Crystal record: Ba3Sr3ZnCd2Sn3 (Imm2)

This crystal was modelled from BaSrZnSn (F-43m) by replacing 66.7% of the Zn by Cd in an ordered pattern.

Structure relaxed by r2SCAN in our DFT code. Relaxed separately: PBEsol (our DFT code) and the machine-learned potential PET-OMat-S.

Computing times, on virtual CPUs of a shared AMD EPYC server
Method | k-points | One run
r2SCAN (our DFT code) | 5×5×5 | 3.2 min on 1 CPU
PBEsol (our DFT code) | 5×5×5 | 2.2 min on 1 CPU
HSE06 (VASP) | 3×3×3 | not given
HSE12s (our DFT code) | 3×3×3 | 2.4 min on 2 CPUs
PET-OMat-S | n/a | under 1 s on 1 CPU
One run is the wall time to compute the 12-atom cell from scratch, at fixed geometry with those k-points, plus any analysis of its bands, orbitals and charges, which differs between methods. Semilocal runs correct the energies, forces and stresses of HSE12s (our DFT code) for a coarse k-mesh, and a single run's time leaves them out.

Formation energy (eV/atom): r2SCAN gives −0.582, PBEsol gives −0.527, PET-OMat-S gives −0.511
Volume per atom (Å³): r2SCAN gives 35.08, PBEsol gives 33.29, PET-OMat-S gives 35.93
Bulk modulus (GPa): r2SCAN gives 29, PBEsol gives 30, PET-OMat-S gives 25
Shear modulus (GPa): r2SCAN gives 20, PBEsol gives 20, PET-OMat-S gives 16
Debye temperature from elasticity (K): r2SCAN gives 198, PBEsol gives 196, PET-OMat-S gives 176

It has no band gap in r2SCAN.

At 0 K, PBEsol finds no imaginary vibration at the zone centre.

The crystal is orthorhombic (Imm2). Its primitive cell in POSCAR format:
Ba3Sr3ZnCd2Sn3
1.0
0 -4.1217 4.1217
-8.2585 0 0
-4.1292 -4.1231 -8.2448
Cd Zn Sr Sn Ba
2 1 3 3 3
Direct
0.5005 0.7489 0.0009
0.8329 0.4165 0.6658
0.1667 0.085 0.3333
0.6667 0.8366 0.3333
0.001 0.4974 0.0021
0.3323 0.1662 0.6646
0.8345 0.9163 0.6689
0.1667 0.5817 0.3333
0.4989 0.2519 0.9977
0.002 0.0003 0.004
0.3313 0.6709 0.6627
0.6667 0.3283 0.3333